Relaxed structures: CdZnSSe

Shear strain was applied to CdZnSSe between [1-100] and [0001]. The strain is the decrease of the right angle between them, in hundredths of a radian. Indices refer to the conventional cell of the ordered crystal (R3m). Only the atoms relaxed in the strained cells.

CdZnSSe (R3m), relaxed in r2SCAN (VASP):
{"group": "R3m", "cell": {"a": 4.061, "c": 40.351}, "sites": [["Cd", "3a", 0, 0, 0.5043], ["Cd", "3a", 0, 0, 0.7444], ["S", "3a", 0, 0, 0.0546], ["S", "3a", 0, 0, 0.3139], ["Se", "3a", 0, 0, 0.5696], ["Se", "3a", 0, 0, 0.8097], ["Zn", "3a", 0, 0, 0.2562], ["Zn", "3a", 0, 0, 0.9971]]}

CdZnSSe (R3m), relaxed in PBEsol (VASP):
{"group": "R3m", "cell": {"a": 4.034, "c": 40.06}, "sites": [["Cd", "3a", 0, 0, 0.5043], ["Cd", "3a", 0, 0, 0.7444], ["S", "3a", 0, 0, 0.0548], ["S", "3a", 0, 0, 0.3141], ["Se", "3a", 0, 0, 0.5695], ["Se", "3a", 0, 0, 0.8097], ["Zn", "3a", 0, 0, 0.2562], ["Zn", "3a", 0, 0, 0.997]]}

CdZnSSe (R3m), +1.12% shear strain between [1-100] and [0001], relaxed in r2SCAN (VASP):
{"group": "Cm", "cell": {"a": 7.034, "b": 4.061, "c": 13.629, "beta": 99.26}, "sites": [["Cd", "2a", 0.2592, 0, 0.7667], ["Cd", "2a", 0.4955, 0, 0.487], ["S", "2a", 0.1858, 0.5, 0.0581], ["S", "2a", 0.4475, 0.5, 0.8361], ["Se", "2a", 0.1886, 0, 0.571], ["Se", "2a", 0.428, 0, 0.2912], ["Zn", "2a", 0.0032, 0, 0.0087], ["Zn", "2a", 0.2422, 0.5, 0.2312]]}

CdZnSSe (R3m), +1.12% shear strain between [1-100] and [0001], relaxed in PBEsol (VASP):
{"group": "Cm", "cell": {"a": 6.987, "b": 4.034, "c": 13.53, "beta": 99.27}, "sites": [["Cd", "2a", 0.2585, 0, 0.7667], ["Cd", "2a", 0.4955, 0, 0.4871], ["S", "2a", 0.186, 0.5, 0.0578], ["S", "2a", 0.4467, 0.5, 0.8356], ["Se", "2a", 0.1886, 0, 0.571], ["Se", "2a", 0.4284, 0, 0.2915], ["Zn", "2a", 0.0038, 0, 0.0088], ["Zn", "2a", 0.2426, 0.5, 0.2313]]}

CdZnSSe (R3m), +2.25% shear strain between [1-100] and [0001], relaxed in r2SCAN (VASP):
{"group": "Cm", "cell": {"a": 7.034, "b": 4.061, "c": 13.603, "beta": 98.63}, "sites": [["Cd", "2a", 0.2625, 0, 0.7667], ["Cd", "2a", 0.495, 0, 0.487], ["S", "2a", 0.1856, 0.5, 0.0581], ["S", "2a", 0.4493, 0.5, 0.8361], ["Se", "2a", 0.1867, 0, 0.571], ["Se", "2a", 0.426, 0, 0.2912], ["Zn", "2a", 0.0037, 0, 0.0087], ["Zn", "2a", 0.2412, 0.5, 0.2312]]}

CdZnSSe (R3m), +2.25% shear strain between [1-100] and [0001], relaxed in PBEsol (VASP):
{"group": "Cm", "cell": {"a": 6.988, "b": 4.034, "c": 13.504, "beta": 98.64}, "sites": [["Cd", "2a", 0.2616, 0, 0.7667], ["Cd", "2a", 0.4952, 0, 0.4871], ["S", "2a", 0.1858, 0.5, 0.0578], ["S", "2a", 0.4484, 0.5, 0.8356], ["Se", "2a", 0.1868, 0, 0.5711], ["Se", "2a", 0.4264, 0, 0.2915], ["Zn", "2a", 0.0043, 0, 0.0088], ["Zn", "2a", 0.2416, 0.5, 0.2313]]}

CdZnSSe (R3m), +3.38% shear strain between [1-100] and [0001], relaxed in r2SCAN (VASP):
{"group": "Cm", "cell": {"a": 7.035, "b": 4.061, "c": 13.578, "beta": 98.0}, "sites": [["Cd", "2a", 0.2658, 0, 0.7666], ["Cd", "2a", 0.4948, 0, 0.487], ["S", "2a", 0.1856, 0.5, 0.0581], ["S", "2a", 0.4512, 0.5, 0.8361], ["Se", "2a", 0.1849, 0, 0.5711], ["Se", "2a", 0.4235, 0, 0.2912], ["Zn", "2a", 0.0045, 0, 0.0088], ["Zn", "2a", 0.2397, 0.5, 0.2312]]}

CdZnSSe (R3m), +3.38% shear strain between [1-100] and [0001], relaxed in PBEsol (VASP):
{"group": "Cm", "cell": {"a": 6.988, "b": 4.034, "c": 13.479, "beta": 98.01}, "sites": [["Cd", "2a", 0.2647, 0, 0.7667], ["Cd", "2a", 0.4949, 0, 0.4872], ["S", "2a", 0.1857, 0.5, 0.0577], ["S", "2a", 0.4501, 0.5, 0.8355], ["Se", "2a", 0.185, 0, 0.5712], ["Se", "2a", 0.4242, 0, 0.2916], ["Zn", "2a", 0.005, 0, 0.0087], ["Zn", "2a", 0.2404, 0.5, 0.2313]]}
